Relaxed structures: SnP3

In SnP3, every P atom was replaced by Sb or Bi. Each began in the structure of SnP3, and the atoms and the lattice relaxed within its symmetry.

SnP3 (R-3m), relaxed in PBEsol (VASP):
{"group": "R-3m", "cell": {"a": 7.369, "c": 10.35}, "sites": [["P", "18h", 0.0271, 0.5136, 0.7188], ["Sn", "6c", 0, 0, 0.2563]]}

SnSb3 (R-3m), relaxed in PBEsol (VASP):
{"group": "R-3m", "cell": {"a": 8.592, "c": 10.894}, "sites": [["Sb", "18h", 0.0053, 0.5026, 0.7395], ["Sn", "6c", 0, 0, 0.2547]]}
